Crystal record: LiSmAu2P2 (P-3m1)

LiSmAu2P2 was modelled from LiSmCu2P2 (P-3m1) by replacing Cu by Au.

Method
VASP relaxed the cell in PBEsol, with PBE PAW potentials (Li_sv, P, Sm, Au), a 520 eV cutoff, Gaussian smearing of 0.1 eV. That geometry also served for BEEF-vdW (VASP). A copy was also relaxed with the machine-learned potential PET-OMat-S.

Computing times, on virtual CPUs of a shared Intel Xeon server
Method | k-points | One run
PBEsol (VASP) | 11×11×6 | 3 min on 8 CPUs
BEEF-vdW (VASP) | 11×11×6 | 19 min on 1 CPU
PET-OMat-S | n/a | under 1 s on 1 CPU
One run is the wall time to compute the 6-atom cell from scratch, at fixed geometry with those k-points, plus any analysis of its bands, orbitals and charges, which differs between methods.

The formation energy's elemental references include orthorhombic P. PBEsol: Without U the 4f levels lie too near the Fermi level. BEEF-vdW: Without U the 4f levels lie too near the Fermi level. BEEF-vdW is a GGA with nonlocal correlation for dispersion forces, fitted with surface chemistry in mind. The density of states is a broadened average over interpolated bands, and can be 20% or more from the value at the Fermi level itself. The spins were started parallel, and another order may lie lower.

Structure
The crystal is trigonal (P-3m1). Its primitive cell in fractional coordinates:
a, b, c = 4.18, 4.18, 7.046 Å; α, β, γ = 90°, 90°, 120°
Li 0 0 0
P 0.3333 0.6667 0.7512
P 0.6667 0.3333 0.2488
Au 0.3333 0.6667 0.1948
Au 0.6667 0.3333 0.8052
Sm 0 0 0.5

Properties
Formation energy (eV/atom): PBEsol gives −0.760, PET-OMat-S gives −0.766
Spin moment per atom (μB): PBEsol gives 0.89, BEEF-vdW gives 0.90
Volume per atom (Å³): PBEsol gives 17.77, PET-OMat-S gives 19.00
Bulk modulus (GPa): PET-OMat-S gives 64
Density of states at E_F (states/eV per atom): PBEsol gives 1.52, BEEF-vdW gives 1.33

It has no band gap in PBEsol, and the states at the Fermi level are mainly Sm f. OFR2 in the program VASP has no result, as it failed a test of convergence. The hybrid HSE06 in the program VASP has no result, as it failed a test of convergence.

Stability
At 0 K, PET-OMat-S finds no imaginary vibration in a supercell of 24 atoms.